Computed properties of Mo2NbW5 (Cmmm)

Mo2NbW5 was derived from Ta2NbW5 (I4/mmm) by rearranging the Nb and Ta atoms into a pattern of space group Cmmm, then replacing Ta by Mo.

How was it computed?
The DFT code relaxed the cell in r2SCAN, with the DFT code's soft PAW datasets, plane waves to 500 eV, Gaussian smearing of 0.1 eV. A copy was also relaxed with the hybrid HSE06 and PBEsol.

Computing times, on virtual CPUs of a shared AMD EPYC server
Method | k-points | One run
r2SCAN | 5×5×5 | 1.8 min on 1 CPU
PBEsol | 5×5×5 | 77 s on 1 CPU
r2SCAN+SOC | 5×5×5 | 2 min on 4 CPUs
HSE06 | 5×5×5 | 70 s on 8 CPUs
One run is the wall time to compute the 16-atom cell from scratch, at fixed geometry with those k-points, plus any analysis of its bands, orbitals and charges, which differs between methods.

HSE06 tends to make a metal's bands too wide and its moments too large, so a GGA is often nearer to measurement. The density of states is a broadened average over interpolated bands, and can be 20% or more from the value at the Fermi level itself.

Where are the atoms?
data_Mo2NbW5
_symmetry_space_group_name_H-M 'Cmmm'
_symmetry_Int_Tables_number 65
_cell_length_a 6.354
_cell_length_b 12.732
_cell_length_c 6.356
_cell_angle_alpha 90
_cell_angle_beta 90
_cell_angle_gamma 90
loop_
_atom_site_label
_atom_site_fract_x
_atom_site_fract_y
_atom_site_fract_z
Mo1 0 0 0
Mo2 0 0.5 0.5
Nb1 0 0.2498 0.5
Mo3 0 0.25 0
W1 0 0 0.5
W2 0 0.5 0
W3 0.25 0.1239 0.2474

What is known of its stability?
At 0 K, PBEsol finds no imaginary vibration at the zone centre.

What does the calculation predict?
Formation energy (eV/atom): r2SCAN gives −0.029, HSE06 gives −0.035, PBEsol gives −0.033
Volume per atom (Å³): r2SCAN gives 16.07, HSE06 gives 15.93, PBEsol gives 15.79
Bulk modulus (GPa): r2SCAN gives 288, PBEsol gives 295
Density of states within 0.4 eV of E_F (states/eV per atom): r2SCAN gives 0.44, HSE06 gives 0.35, PBEsol gives 0.48

It has no band gap in r2SCAN, and the states at the Fermi level are mainly W d and Mo d. It has none in HSE06 either. The machine-learned potential PET-MAD-S 1.6 disagrees on the bulk modulus, giving 206 GPa.